Relaxed structures: InGaPAs

One point defect at a time was put into InGaPAs: Ga interstitial; In interstitial. The perfect cell has 28 atoms. Its lattice was held, and the atoms relaxed.

A neutral Ga interstitial in InGaPAs (R3m), 28-atom cell, relaxed in LDA (VASP):
29
Lattice="-6.0528 1.1649 6.654 -2.0176 5.8243 -6.654 -4.0352 -4.6595 -6.654" pbc="T T T"
As -8.046 2.132 -9.028
As -4.006 2.115 -9.008
As -6.169 -1.399 -8.921
Ga -8.112 2.278 -6.595
Ga -3.961 2.367 -6.592
Ga -5.904 -0.902 -6.51
P -4.034 -2.328 -6.031
P -3.999 4.644 -5.956
P -5.981 1.361 -5.895
P -10.217 1.324 -5.842
P -8.074 -1.171 -5.444
In -3.996 -2.72 -3.577
In -6.084 0.937 -3.41
In -2.057 0.921 -3.376
In -7.993 4.371 -3.377
In -4.076 4.485 -3.433
In -8.05 -2.511 -3.347
In -10.111 0.917 -3.323
As -4.075 -0.42 -2.58
As -8.067 -0.181 -2.263
As -5.944 3.227 -2.198
Ga -4.034 2.01 -0.616
Ga -4.045 -0.385 -0.163
Ga -0.058 0.053 -0.032
Ga -8.012 -0.015 0.123
Ga -6.233 3.718 0.206
P -6.04 -1.277 0.755
P -8.076 2.315 0.783
As -6.044 0.926 4.221

A neutral In interstitial in InGaPAs (R3m), 28-atom cell, relaxed in LDA (VASP):
29
Lattice="-6.0528 1.1649 6.654 -2.0176 5.8243 -6.654 -4.0352 -4.6595 -6.654" pbc="T T T"
As -6.109 -1.123 -8.984
As -8.048 2.421 -8.995
As -4.081 2.396 -8.972
Ga -6.048 3.55 -7.506
Ga -4.054 -4.603 -6.611
Ga -6.04 -0.994 -6.584
Ga -8.223 2.278 -6.497
Ga -3.849 2.306 -6.479
P -4.06 -2.256 -6.119
P -6.022 1.276 -5.901
P -3.956 4.691 -5.878
P -10.217 1.206 -5.836
In -4.034 -2.3 -3.675
In -6.03 1.259 -3.396
In -8.095 4.69 -3.365
In -4.038 4.747 -3.379
In -8.056 -2.157 -3.283
In -10.149 1.211 -3.328
In -1.963 1.209 -3.341
As -4.024 0.011 -2.441
As -8.059 0.173 -2.316
As -6.046 3.575 -2.341
Ga -8.058 0.053 0.086
Ga -6.076 3.616 0.083
In -4.062 0.321 0.205
P -6.157 -1.183 0.79
P -7.939 2.319 0.813
P -4.025 2.726 0.876
As -5.997 1.197 4.291
